Relaxed structures from a DFT study of Ni on Al's site in AlN (P63mc)

They can include metastable forms and reference structures, such as a clean host or a free molecule. Learned potentials proposed many of the starting structures, and made any amorphous part.

A periodic cell (Al77N78Ni, charge +1, atomic moments summing to 1.8 μB), relaxed in r2SCAN:
156
Lattice="10.8748 2.6908 4.9791 6.2141 5.3816 -9.9581 -1.5535 8.0724 9.9581" pbc="T T T"
Al 7.804 6.257 -7.485
N 4.668 6.285 -5.586
N 7.758 6.284 -5.588
N 10.874 6.279 -5.562
Al 4.663 4.484 -4.978
Al 7.765 4.483 -4.979
Al 6.214 7.175 -4.973
Al 9.322 7.178 -4.979
Al 12.427 7.174 -4.97
N 4.66 4.49 -3.078
N 7.765 4.491 -3.078
N 6.213 7.176 -3.08
N 9.315 7.174 -3.079
N 12.426 7.175 -3.07
N 15.533 7.166 -3.073
N 7.761 9.865 -3.079
N 10.869 9.866 -3.072
N 13.971 9.87 -3.073
Al 3.111 3.592 -2.485
Al 6.214 3.59 -2.487
Al 4.661 6.281 -2.482
Al 7.765 6.28 -2.481
Al 10.87 6.278 -2.484
Al 13.973 6.271 -2.48
Al 15.498 8.949 -2.504
Al 6.213 8.968 -2.482
Al 9.316 8.968 -2.486
Al 12.415 8.967 -2.48
N 1.585 0.88 -0.568
N 3.116 3.593 -0.585
N 6.217 3.591 -0.584
N 4.663 6.281 -0.585
N 7.768 6.279 -0.58
N 10.874 6.28 -0.58
N 13.981 6.279 -0.58
N 6.214 8.967 -0.585
N 9.32 8.967 -0.584
N 12.427 8.969 -0.581
N 4.661 11.651 -0.585
N 7.769 11.656 -0.586
N 10.872 11.661 -0.583
N 13.978 11.662 -0.585
Al 3.136 1.813 0.015
Al 1.584 4.5 0.014
Al 4.671 4.492 0.009
Al 7.769 4.486 0.007
Al 10.874 4.485 -0.002
Al 3.111 7.178 0.008
Al 6.215 7.176 0.008
Al 9.32 7.176 0.006
Al 12.427 7.177 0.006
Al 4.661 9.855 0.009
Al 7.767 9.86 0.008
Al 10.872 9.868 0.006
Al 13.979 9.87 0.001
Al 6.212 12.523 0.014
Al 9.321 12.556 0.008
Al 12.423 12.558 0.008
N -0.001 1.794 1.872
N 3.117 1.797 1.904
N 1.562 4.491 1.905
N 4.664 4.485 1.907
N 7.771 4.484 1.915
N 10.875 4.484 1.911
N 3.109 7.177 1.908
N 6.216 7.175 1.907
N 9.324 7.174 1.914
N 12.426 7.174 1.913
N 4.661 9.864 1.907
N 7.77 9.863 1.907
N 10.875 9.866 1.906
N 13.984 9.865 1.899
N 6.216 12.547 1.904
N 9.322 12.557 1.906
N 12.428 12.557 1.906
N 15.538 12.555 1.899
Al 3.115 3.592 2.5
Al 6.213 3.585 2.498
Al 9.324 3.588 2.478
Al 1.557 6.289 2.498
Al 4.662 6.281 2.496
Al 7.764 6.281 2.495
Al 10.875 6.276 2.477
Al 3.107 8.97 2.498
Al 6.216 8.969 2.496
Al 9.324 8.972 2.498
Al 12.428 8.973 2.494
Al 4.661 11.652 2.501
Al 7.776 11.653 2.499
Al 10.876 11.659 2.497
Al 13.982 11.659 2.492
Al 9.331 14.347 2.499
Al 12.427 14.348 2.497
N -0.001 3.577 4.371
N 3.107 3.589 4.394
N 6.212 3.587 4.397
N 9.291 3.57 4.411
N 1.551 6.278 4.396
N 4.657 6.279 4.395
N 7.76 6.282 4.396
N 10.875 6.314 4.411
N 3.105 8.969 4.399
N 6.212 8.972 4.396
N 9.319 8.972 4.397
N 12.43 8.972 4.394
N 4.659 11.659 4.395
N 7.767 11.662 4.396
N 10.873 11.659 4.397
N 13.983 11.658 4.393
N 12.426 14.348 4.397
Al 1.555 4.484 4.98
Al 4.657 4.489 4.988
Al 7.74 4.503 4.995
Ni 10.876 4.484 4.951
Al 3.106 7.175 4.987
Al 6.204 7.182 4.987
Al 9.291 7.19 4.994
Al 1.555 9.866 4.986
Al 4.659 9.865 4.988
Al 7.762 9.87 4.988
Al 10.874 9.867 4.987
Al 9.321 12.557 4.988
Al 12.427 12.55 4.986
Al 13.984 15.214 4.994
N -0.001 7.178 6.892
N 3.104 7.176 6.886
N 6.21 7.177 6.886
N 9.312 7.182 6.885
N 1.552 9.867 6.893
N 4.658 9.869 6.887
N 7.764 9.87 6.887
N 10.874 9.866 6.887
N 9.32 12.557 6.889
N 12.428 12.554 6.886
Al 1.555 6.277 7.473
Al 4.657 6.279 7.476
Al 7.758 6.284 7.479
Al 10.874 6.321 7.452
Al -0.001 8.971 7.455
Al 3.11 8.968 7.475
Al 6.212 8.971 7.476
Al 9.316 8.981 7.477
Al 7.764 11.664 7.474
Al 10.874 11.66 7.477
N 3.11 8.969 9.374
N 6.215 8.97 9.376
N 9.321 8.969 9.378
N 7.767 11.661 9.378
N 10.875 11.66 9.381
Al 9.316 7.174 9.958
Al 4.665 9.869 9.965
Al 7.766 9.866 9.964
Al 10.874 9.865 9.964
N 4.664 9.866 11.865
N 7.77 9.868 11.872
Al 9.322 8.964 12.452

A periodic cell (Al77N78Ni, charge -2, atomic moments summing to 1 μB), relaxed in r2SCAN:
156
Lattice="10.8748 2.6908 4.9791 6.2141 5.3816 -9.9581 -1.5535 8.0724 9.9581" pbc="T T T"
Al 7.764 6.287 -7.461
N 10.887 6.276 -5.551
N 4.632 6.27 -5.544
N 7.789 6.268 -5.535
Al 4.653 4.486 -4.973
Al 7.767 4.486 -4.971
Al 6.21 7.179 -5.027
Al 9.328 7.175 -4.974
Al 12.445 7.182 -4.977
N 4.659 4.483 -3.074
N 7.762 4.483 -3.07
N 6.208 7.179 -3.097
N 9.323 7.179 -3.071
N 12.428 7.177 -3.072
N 15.534 7.167 -3.065
N 7.767 9.87 -3.068
N 10.868 9.873 -3.065
N 13.97 9.87 -3.063
Al 3.101 3.585 -2.479
Al 6.208 3.587 -2.48
Al 4.661 6.28 -2.495
Al 7.758 6.284 -2.502
Al 10.875 6.28 -2.487
Al 13.986 6.28 -2.489
Al 6.211 8.967 -2.494
Al 9.318 8.973 -2.482
Al 12.428 8.974 -2.485
Al 15.542 8.975 -2.494
N 3.129 3.598 -0.59
N 6.221 3.592 -0.583
N 4.67 6.279 -0.59
N 7.764 6.279 -0.602
N 10.873 6.276 -0.592
N 13.977 6.275 -0.59
N 6.215 8.962 -0.588
N 9.325 8.963 -0.586
N 12.417 8.971 -0.584
N 4.662 11.642 -0.578
N 7.78 11.627 -0.573
N 10.87 11.663 -0.573
N 13.975 11.664 -0.574
Al 3.058 1.801 0.024
Al 1.534 4.432 0.021
Al 4.663 4.485 0.01
Al 7.771 4.489 0.008
Al 10.874 4.484 0.017
Al 3.113 7.167 0.01
Al 6.216 7.173 0.006
Al 9.316 7.17 -0.002
Al 12.426 7.175 0.003
Al 4.662 9.863 0.009
Al 7.771 9.853 0.011
Al 10.87 9.866 0.014
Al 13.972 9.865 0.012
Al 6.213 12.555 0.013
Al 9.307 12.568 0.011
Al 12.424 12.562 0.015
N 3.128 1.793 1.933
N 1.562 4.498 1.931
N 4.664 4.484 1.913
N 7.768 4.494 1.893
N 10.879 4.485 1.9
N 3.115 7.18 1.913
N 6.213 7.177 1.907
N 9.308 7.178 1.882
N 12.434 7.175 1.889
N 4.663 9.869 1.913
N 7.77 9.861 1.912
N 10.874 9.86 1.914
N 13.972 9.866 1.913
N 6.223 12.549 1.919
N 9.327 12.555 1.916
N 12.427 12.559 1.913
N 15.527 12.557 1.913
N 0.002 1.793 2.122
Al 3.103 3.585 2.503
Al 6.228 3.594 2.511
Al 9.328 3.592 2.544
Al 1.557 6.28 2.495
Al 4.663 6.276 2.499
Al 7.772 6.276 2.5
Al 10.866 6.282 2.512
Al 3.11 8.971 2.495
Al 6.215 8.97 2.498
Al 9.32 8.957 2.509
Al 12.426 8.953 2.518
Al 4.662 11.672 2.498
Al 7.769 11.659 2.499
Al 10.877 11.655 2.505
Al 13.978 11.658 2.503
Al 9.331 14.354 2.505
Al 12.443 14.359 2.516
N 10.844 6.463 4.333
N 9.204 3.521 4.36
N -0.006 3.62 4.421
N 3.102 3.593 4.408
N 6.19 3.598 4.407
N 1.555 6.29 4.397
N 4.651 6.286 4.401
N 7.749 6.286 4.397
N 3.106 8.971 4.394
N 6.202 8.972 4.4
N 9.295 8.992 4.404
N 12.447 8.969 4.411
N 10.875 11.647 4.403
N 4.657 11.66 4.402
N 7.766 11.663 4.4
N 13.986 11.652 4.401
N 12.429 14.323 4.41
Al 1.549 4.494 4.99
Al 4.654 4.49 4.992
Al 7.797 4.476 4.984
Al 3.101 7.182 4.997
Al 6.211 7.174 4.991
Al 9.315 7.173 4.988
Al 10.877 9.843 4.983
Al 1.549 9.867 4.985
Al 4.654 9.87 4.993
Al 7.757 9.873 4.99
Al 12.43 12.545 4.989
Al 9.325 12.553 4.984
Al 13.993 15.279 4.984
Ni 11.111 4.628 5.089
N -0.004 7.16 6.867
N 3.102 7.182 6.898
N 6.21 7.177 6.894
N 9.312 7.182 6.895
N 1.554 9.87 6.871
N 4.653 9.865 6.892
N 7.759 9.87 6.89
N 10.872 9.865 6.887
N 9.319 12.556 6.884
N 12.427 12.552 6.889
Al 1.544 6.283 7.491
Al 4.656 6.283 7.486
Al 7.772 6.275 7.479
Al 10.877 6.27 7.474
Al -0.001 8.959 7.497
Al 3.092 8.978 7.501
Al 6.208 8.971 7.481
Al 9.317 8.967 7.472
Al 7.763 11.663 7.475
Al 10.873 11.657 7.473
N 0.146 8.854 9.32
N 3.123 8.983 9.396
N 6.215 8.973 9.378
N 9.315 8.975 9.369
N 7.769 11.664 9.368
N 10.872 11.66 9.368
Al 9.316 7.183 9.971
Al 4.663 9.874 9.977
Al 7.768 9.873 9.97
Al 10.87 9.866 9.963
N 4.674 9.869 11.877
N 7.775 9.861 11.854
Al 9.321 8.973 12.464

A periodic cell (Al77N78Ni, atomic moments summing to 2.6 μB), relaxed in r2SCAN:
156
Lattice="10.8748 2.6908 4.9791 6.2141 5.3816 -9.9581 -1.5535 8.0724 9.9581" pbc="T T T"
Al 7.775 6.275 -7.457
N 4.656 6.276 -5.554
N 7.772 6.276 -5.556
N 10.876 6.278 -5.559
Al 4.659 4.482 -4.969
Al 7.767 4.483 -4.97
Al 6.214 7.175 -4.978
Al 9.322 7.177 -4.97
Al 12.429 7.177 -4.971
N 4.66 4.485 -3.07
N 7.767 4.485 -3.071
N 6.213 7.177 -3.076
N 9.321 7.176 -3.071
N 12.429 7.176 -3.071
N 15.536 7.175 -3.071
N 7.767 9.868 -3.07
N 10.875 9.868 -3.07
N 13.98 9.867 -3.069
Al 3.106 3.588 -2.482
Al 6.213 3.587 -2.483
Al 4.661 6.279 -2.482
Al 7.766 6.28 -2.485
Al 10.875 6.28 -2.483
Al 13.982 6.278 -2.483
Al 6.214 8.97 -2.482
Al 9.321 8.971 -2.482
Al 12.427 8.97 -2.481
Al 15.527 8.965 -2.476
N 1.596 0.874 -0.596
N 3.11 3.59 -0.58
N 6.215 3.588 -0.583
N 4.662 6.279 -0.582
N 7.767 6.279 -0.585
N 10.875 6.278 -0.584
N 13.981 6.277 -0.585
N 6.214 8.969 -0.582
N 9.322 8.969 -0.583
N 12.427 8.969 -0.582
N 4.66 11.658 -0.581
N 7.771 11.655 -0.581
N 10.874 11.66 -0.58
N 13.98 11.661 -0.578
Al 3.118 1.8 0.012
Al 1.563 4.49 0.012
Al 4.664 4.486 0.008
Al 7.768 4.486 0.004
Al 10.876 4.484 0.006
Al 3.11 7.177 0.008
Al 6.215 7.176 0.008
Al 9.321 7.175 0.004
Al 12.429 7.175 0.005
Al 4.661 9.865 0.008
Al 7.768 9.863 0.009
Al 10.874 9.866 0.009
Al 13.979 9.866 0.01
Al 6.214 12.547 0.012
Al 9.321 12.557 0.01
Al 12.427 12.558 0.01
N 3.109 1.794 1.91
N 1.554 4.485 1.909
N 4.659 4.484 1.908
N 7.767 4.487 1.903
N 10.875 4.485 1.905
N 3.108 7.176 1.908
N 6.213 7.176 1.908
N 9.32 7.175 1.903
N 12.43 7.175 1.903
N 4.661 9.869 1.908
N 7.768 9.865 1.909
N 10.874 9.866 1.909
N 13.981 9.866 1.91
N 6.216 12.556 1.909
N 9.32 12.558 1.91
N 12.427 12.558 1.91
N 15.534 12.558 1.91
N -0.001 1.794 1.961
Al 3.106 3.587 2.501
Al 6.216 3.589 2.497
Al 9.322 3.588 2.488
Al 1.555 6.279 2.496
Al 4.661 6.279 2.498
Al 7.767 6.279 2.496
Al 10.875 6.278 2.489
Al 3.108 8.97 2.497
Al 6.213 8.969 2.497
Al 9.322 8.967 2.497
Al 12.427 8.967 2.497
Al 4.661 11.662 2.501
Al 7.768 11.658 2.499
Al 10.874 11.66 2.498
Al 13.981 11.661 2.498
Al 9.324 14.352 2.499
Al 12.431 14.353 2.497
N 0 3.593 4.404
N 3.107 3.589 4.4
N 6.209 3.589 4.397
N 9.279 3.564 4.383
N 1.554 6.28 4.395
N 4.659 6.28 4.398
N 7.765 6.28 4.397
N 10.875 6.325 4.383
N 3.107 8.969 4.396
N 6.212 8.969 4.397
N 9.317 8.973 4.396
N 12.431 8.975 4.396
N 4.66 11.659 4.4
N 7.768 11.661 4.398
N 10.873 11.659 4.398
N 13.982 11.661 4.397
N 12.425 14.346 4.396
Al 1.554 4.487 4.989
Al 4.658 4.487 4.989
Al 7.758 4.491 4.992
Ni 10.875 4.483 4.991
Al 3.106 7.176 4.988
Al 6.212 7.176 4.988
Al 9.311 7.18 4.991
Al 1.554 9.866 4.984
Al 4.659 9.865 4.988
Al 7.764 9.867 4.987
Al 10.874 9.864 4.986
Al 9.321 12.557 4.989
Al 12.427 12.554 4.987
Al 13.981 15.237 4.991
N -0.001 7.174 6.883
N 3.107 7.176 6.889
N 6.215 7.174 6.888
N 9.319 7.175 6.888
N 1.555 9.868 6.882
N 4.66 9.865 6.888
N 7.767 9.866 6.886
N 10.875 9.865 6.886
N 9.321 12.557 6.89
N 12.428 12.556 6.886
Al 1.552 6.281 7.477
Al 4.661 6.279 7.478
Al 7.768 6.278 7.481
Al 10.874 6.287 7.482
Al 0 8.97 7.468
Al 3.105 8.97 7.478
Al 6.214 8.969 7.476
Al 9.32 8.969 7.475
Al 7.766 11.659 7.476
Al 10.876 11.658 7.475
N 3.114 8.969 9.377
N 6.216 8.969 9.376
N 9.322 8.97 9.373
N 7.769 11.661 9.375
N 10.875 11.66 9.374
Al 9.319 7.177 9.968
Al 4.665 9.868 9.967
Al 7.769 9.866 9.963
Al 10.875 9.865 9.963
N 4.662 9.868 11.867
N 7.769 9.865 11.861
Al 9.322 8.97 12.455

A periodic cell (Al77N78Ni, charge +2, atomic moments summing to 0.9 μB), relaxed in r2SCAN:
156
Lattice="10.8748 2.6908 4.9791 6.2141 5.3816 -9.9581 -1.5535 8.0724 9.9581" pbc="T T T"
Al 7.814 6.248 -7.477
N 4.67 6.285 -5.585
N 7.761 6.284 -5.588
N 10.88 6.282 -5.562
Al 4.662 4.482 -4.975
Al 7.765 4.482 -4.975
Al 6.216 7.174 -4.971
Al 9.326 7.177 -4.975
Al 12.43 7.181 -4.966
N 4.656 4.487 -3.078
N 7.765 4.488 -3.077
N 6.213 7.174 -3.079
N 9.316 7.174 -3.077
N 12.429 7.179 -3.07
N 15.537 7.174 -3.074
N 7.763 9.863 -3.08
N 10.874 9.867 -3.074
N 13.977 9.875 -3.073
Al 3.11 3.589 -2.487
Al 6.212 3.588 -2.487
Al 4.66 6.279 -2.482
Al 7.766 6.279 -2.483
Al 10.872 6.28 -2.487
Al 13.973 6.273 -2.48
Al 15.493 8.95 -2.494
Al 6.214 8.967 -2.483
Al 9.319 8.969 -2.488
Al 12.417 8.969 -2.478
N 1.554 0.878 -0.57
N 3.106 3.584 -0.585
N 6.211 3.586 -0.584
N 4.654 6.278 -0.585
N 7.764 6.279 -0.582
N 10.873 6.281 -0.583
N 13.981 6.28 -0.579
N 6.213 8.968 -0.586
N 9.322 8.968 -0.586
N 12.43 8.969 -0.58
N 4.664 11.653 -0.588
N 7.77 11.656 -0.587
N 10.875 11.66 -0.582
N 13.979 11.661 -0.58
Al 3.144 1.814 0.025
Al 1.59 4.489 0.025
Al 4.668 4.49 0.005
Al 7.763 4.486 -0.005
Al 10.877 4.483 -0.026
Al 3.104 7.175 0.006
Al 6.209 7.176 0.004
Al 9.317 7.178 -0.005
Al 12.426 7.177 0
Al 4.658 9.849 0.006
Al 7.769 9.857 0.006
Al 10.873 9.868 0.007
Al 13.978 9.87 0.005
Al 6.217 12.498 0.024
Al 9.325 12.55 0.01
Al 12.424 12.557 0.011
N 0.009 1.793 1.846
N 3.116 1.795 1.906
N 1.556 4.485 1.903
N 4.66 4.486 1.904
N 7.77 4.49 1.908
N 10.88 4.484 1.888
N 3.103 7.175 1.902
N 6.207 7.178 1.902
N 9.315 7.174 1.907
N 12.42 7.168 1.917
N 4.657 9.865 1.903
N 7.765 9.862 1.904
N 10.873 9.865 1.908
N 13.981 9.861 1.903
N 6.216 12.544 1.906
N 9.32 12.557 1.908
N 12.429 12.56 1.911
N 15.537 12.553 1.9
Al 9.329 3.601 2.431
Al 10.861 6.269 2.435
Al 3.115 3.591 2.503
Al 6.213 3.589 2.491
Al 1.553 6.289 2.499
Al 4.657 6.282 2.497
Al 7.754 6.288 2.49
Al 3.105 8.968 2.497
Al 6.21 8.97 2.497
Al 9.32 8.973 2.492
Al 12.424 8.97 2.49
Al 4.661 11.648 2.506
Al 7.779 11.648 2.501
Al 10.875 11.66 2.495
Al 13.981 11.657 2.492
Al 9.336 14.346 2.5
Al 12.428 14.353 2.491
N -0.001 3.575 4.37
N 3.112 3.586 4.394
N 6.23 3.593 4.394
N 9.341 3.629 4.4
N 1.551 6.274 4.395
N 4.656 6.278 4.395
N 7.75 6.293 4.392
N 10.832 6.259 4.402
N 3.105 8.968 4.398
N 6.211 8.976 4.396
N 9.319 8.969 4.393
N 12.415 8.953 4.393
N 4.659 11.661 4.397
N 7.769 11.665 4.397
N 10.876 11.663 4.396
N 13.976 11.657 4.392
N 12.439 14.372 4.394
Ni 10.9 4.485 4.949
Al 1.558 4.482 4.981
Al 4.66 4.49 4.988
Al 7.734 4.533 5.005
Al 3.104 7.174 4.986
Al 6.192 7.19 4.987
Al 9.26 7.202 5.004
Al 1.555 9.864 4.979
Al 4.657 9.866 4.987
Al 7.76 9.873 4.987
Al 10.869 9.871 4.988
Al 9.324 12.559 4.99
Al 12.429 12.558 4.986
Al 14.005 15.211 5.005
N -0.001 7.174 6.889
N 3.103 7.174 6.885
N 6.209 7.178 6.885
N 9.309 7.183 6.886
N 1.549 9.865 6.893
N 4.656 9.867 6.887
N 7.763 9.869 6.886
N 10.873 9.866 6.886
N 9.321 12.558 6.89
N 12.429 12.56 6.884
Al -0.005 8.966 7.424
Al 1.557 6.273 7.47
Al 4.657 6.28 7.477
Al 7.753 6.288 7.488
Al 10.868 6.33 7.461
Al 3.109 8.964 7.472
Al 6.21 8.972 7.477
Al 9.315 8.985 7.479
Al 7.765 11.663 7.471
Al 10.876 11.661 7.47
N 3.101 8.965 9.374
N 6.213 8.969 9.379
N 9.321 8.968 9.379
N 7.763 11.66 9.377
N 10.878 11.657 9.374
Al 9.316 7.173 9.961
Al 4.663 9.866 9.964
Al 7.765 9.865 9.957
Al 10.876 9.863 9.957
N 4.664 9.871 11.864
N 7.771 9.874 11.873
Al 9.323 8.961 12.447

A periodic cell (Al31N32Ni, charge +2, net moment 1 μB), relaxed in HSE06:
64
Lattice="7.7677 2.6908 -4.9791 -1.5535 8.0724 -4.9791 7.7677 2.6908 4.9791" pbc="T T T"
N 7.765 9.857 -8.051
N 4.661 9.861 -8.048
Al 6.216 8.962 -7.455
N 4.644 6.287 -5.564
N 3.11 8.971 -5.561
N 6.218 8.96 -5.556
N 9.307 8.955 -5.563
N 10.878 11.678 -5.564
N 7.734 6.24 -5.539
Ni 7.795 4.466 -4.998
Al 3.094 7.183 -4.965
Al 4.663 9.868 -4.978
Al 7.762 9.865 -4.975
Al 10.874 9.866 -4.965
Al 4.613 4.53 -4.947
Al 6.151 7.192 -4.947
Al 9.37 7.179 -4.943
Al 12.447 12.512 -4.944
N 1.541 4.474 -3.063
N 4.65 4.494 -3.067
N 7.767 4.484 -3.13
N 10.881 4.492 -3.072
N 3.098 7.18 -3.066
N 6.2 7.179 -3.067
N 9.325 7.176 -3.068
N 12.431 7.177 -3.067
N 4.663 9.883 -3.063
N 7.766 9.872 -3.066
N 10.871 9.868 -3.075
N 13.982 9.862 -3.067
Al 3.1 3.583 -2.482
Al 6.156 3.56 -2.488
Al 9.373 3.558 -2.498
Al 1.554 6.271 -2.486
Al 4.644 6.287 -2.468
Al 7.762 6.341 -2.487
Al 10.881 6.28 -2.475
Al 3.113 8.972 -2.486
Al 6.214 8.977 -2.483
Al 9.325 8.978 -2.481
Al 12.418 8.974 -2.487
Al 10.868 11.651 -2.482
N 1.557 0.896 -0.552
N 3.112 3.585 -0.583
N 6.225 3.595 -0.6
N 9.316 3.59 -0.607
N 4.654 6.281 -0.575
N 7.766 6.264 -0.599
N 10.882 6.279 -0.577
N 13.995 6.326 -0.56
N 6.217 8.966 -0.583
N 9.321 8.966 -0.582
Al 3.155 1.818 0.027
Al 4.664 4.495 0.003
Al 7.773 4.481 -0.001
Al 10.872 4.489 0.004
Al 6.205 7.167 0.003
Al 9.319 7.171 0.002
Al 7.77 9.813 0.027
N 7.774 4.481 1.9
N 10.869 4.483 1.913
Al 6.218 3.605 2.443
Al 7.755 6.265 2.442
Al 9.322 3.587 2.455

A periodic cell (Al31N32Ni, net moment 3 μB), relaxed in HSE06:
64
Lattice="7.7677 2.6908 -4.9791 -1.5535 8.0724 -4.9791 7.7677 2.6908 4.9791" pbc="T T T"
N 4.659 9.867 -8.051
N 7.766 9.866 -8.053
Al 3.105 8.969 -7.463
Al 6.214 8.969 -7.461
N 4.66 6.278 -5.561
N 7.766 6.317 -5.572
N 3.112 8.968 -5.563
N 6.213 8.974 -5.563
N 9.322 8.973 -5.564
N 10.872 11.656 -5.564
Al 4.649 4.488 -4.969
Ni 7.767 4.484 -4.97
Al 0.001 7.166 -4.972
Al 3.105 7.176 -4.974
Al 6.205 7.183 -4.97
Al 9.328 7.182 -4.969
Al 4.66 9.868 -4.973
Al 7.767 9.866 -4.974
Al 10.873 9.866 -4.972
Al 12.426 12.547 -4.969
N 1.554 4.485 -3.074
N 4.659 4.486 -3.072
N 10.873 4.486 -3.074
N 3.105 7.176 -3.074
N 6.211 7.175 -3.072
N 9.319 7.175 -3.072
N 12.424 7.178 -3.074
N 4.659 9.865 -3.074
N 7.765 9.863 -3.075
N 10.872 9.867 -3.072
N 13.977 9.868 -3.074
N 7.765 4.485 -3.026
Al 3.106 3.587 -2.484
Al 6.206 3.583 -2.477
Al 9.328 3.583 -2.479
Al 1.553 6.278 -2.484
Al 4.658 6.279 -2.481
Al 7.766 6.287 -2.477
Al 10.874 6.278 -2.481
Al 3.107 8.97 -2.484
Al 6.213 8.97 -2.484
Al 9.32 8.97 -2.484
Al 12.426 8.97 -2.483
N 1.586 0.877 -0.595
N 3.106 3.587 -0.583
N 6.209 3.588 -0.577
N 9.322 3.587 -0.579
N 4.659 6.279 -0.583
N 7.764 6.282 -0.577
N 10.869 6.276 -0.584
N 13.947 6.259 -0.593
N 6.213 8.97 -0.583
N 9.324 8.965 -0.584
Al 3.116 1.797 0.008
Al 4.656 4.487 0.006
Al 7.766 4.485 0.002
Al 10.875 4.484 0.005
Al 6.21 7.177 0.006
Al 9.319 7.174 0.006
N 7.765 4.486 1.906
N 10.875 4.487 1.904
Al 6.212 3.587 2.488
Al 9.321 3.587 2.486
Al 7.766 6.28 2.488

A periodic cell (Al31N32Ni, charge -1, net moment 2 μB), relaxed in HSE06:
64
Lattice="7.7677 2.6908 -4.9791 -1.5535 8.0724 -4.9791 7.7677 2.6908 4.9791" pbc="T T T"
N 4.655 9.867 -8.051
N 7.77 9.858 -8.044
Al 3.106 8.975 -7.456
Al 6.209 8.972 -7.461
N 4.648 6.285 -5.561
N 7.749 6.386 -5.593
N 3.13 8.973 -5.559
N 6.207 8.984 -5.563
N 9.335 8.973 -5.56
N 10.878 11.646 -5.56
Al 4.657 4.485 -4.973
Ni 7.791 4.47 -4.995
Al 0.012 7.172 -4.971
Al 3.099 7.179 -4.976
Al 6.212 7.177 -4.973
Al 9.304 7.169 -4.976
Al 4.665 9.874 -4.971
Al 7.771 9.857 -4.978
Al 10.875 9.866 -4.969
Al 12.425 12.574 -4.976
N 1.553 4.484 -3.076
N 4.648 4.487 -3.067
N 10.882 4.486 -3.065
N 3.103 7.178 -3.074
N 6.204 7.183 -3.067
N 9.317 7.179 -3.072
N 12.415 7.186 -3.082
N 4.66 9.866 -3.076
N 7.765 9.858 -3.084
N 10.866 9.87 -3.068
N 13.966 9.871 -3.082
N 7.767 4.485 -2.966
Al -0.009 3.594 -2.472
Al 3.101 3.586 -2.481
Al 6.219 3.597 -2.489
Al 9.314 3.591 -2.482
Al 1.555 6.273 -2.478
Al 4.659 6.278 -2.488
Al 7.761 6.269 -2.49
Al 10.869 6.281 -2.481
Al 3.111 8.97 -2.478
Al 6.213 8.974 -2.481
Al 9.315 8.966 -2.477
Al 12.423 8.972 -2.479
N 1.682 0.822 -0.623
N 3.105 3.585 -0.581
N 6.201 3.588 -0.574
N 9.334 3.579 -0.57
N 13.877 6.24 -0.614
N 4.658 6.28 -0.587
N 7.76 6.289 -0.575
N 10.858 6.277 -0.584
N 9.328 8.946 -0.58
N 6.215 8.972 -0.582
Al 3.116 1.784 0.008
Al 4.654 4.486 0.004
Al 7.767 4.485 -0.009
Al 10.883 4.485 0
Al 6.209 7.18 0.004
Al 9.316 7.166 0.009
N 7.767 4.484 1.904
N 10.881 4.491 1.894
Al 6.203 3.592 2.507
Al 9.332 3.581 2.5

A periodic cell (Al31N32Ni, charge -2, net moment 1 μB), relaxed in HSE06:
64
Lattice="7.7677 2.6908 -4.9791 -1.5535 8.0724 -4.9791 7.7677 2.6908 4.9791" pbc="T T T"
N 4.649 9.862 -8.042
N 7.771 9.85 -8.03
Al 3.1 8.976 -7.44
Al 6.203 8.972 -7.449
N 7.731 6.469 -5.627
N 6.193 8.997 -5.555
N 4.639 6.285 -5.55
N 3.118 8.976 -5.544
N 9.345 8.97 -5.544
N 10.883 11.632 -5.549
Al 4.678 4.471 -4.975
Al 9.29 7.136 -4.959
Al -0.005 7.175 -4.962
Al 3.088 7.182 -4.967
Al 6.204 7.182 -4.97
Al 7.774 9.845 -4.971
Al 4.651 9.879 -4.961
Al 10.877 9.86 -4.956
Al 12.431 12.593 -4.973
Ni 7.993 4.62 -4.877
N 1.555 4.482 -3.071
N 4.647 4.485 -3.064
N 3.101 7.175 -3.064
N 6.202 7.179 -3.06
N 12.412 7.189 -3.076
N 7.761 9.848 -3.081
N 4.664 9.862 -3.072
N 10.862 9.868 -3.054
N 13.954 9.873 -3.081
N 10.886 4.481 -3.044
N 9.322 7.18 -3.05
N 7.769 4.481 -2.855
Al -0.016 3.589 -2.472
Al 3.102 3.583 -2.475
Al 6.222 3.594 -2.489
Al 9.311 3.589 -2.469
Al 1.554 6.264 -2.458
Al 4.658 6.272 -2.482
Al 7.765 6.262 -2.476
Al 10.874 6.276 -2.463
Al 3.117 8.972 -2.466
Al 6.211 8.97 -2.474
Al 9.309 8.965 -2.464
Al 12.419 8.971 -2.466
N 1.702 0.778 -0.646
N 3.107 3.587 -0.58
N 6.187 3.585 -0.566
N 9.349 3.567 -0.551
N 13.851 6.211 -0.628
N 4.658 6.273 -0.581
N 7.756 6.3 -0.554
N 10.849 6.271 -0.569
N 9.322 8.941 -0.567
N 6.209 8.961 -0.577
Al 3.064 1.786 0.022
Al 4.648 4.479 0.013
Al 7.767 4.479 -0.032
Al 10.893 4.478 0.011
Al 6.203 7.18 0.012
Al 9.315 7.167 0.02
N 7.764 4.485 1.882
N 10.879 4.489 1.902
Al 6.214 3.595 2.535
Al 9.316 3.579 2.506
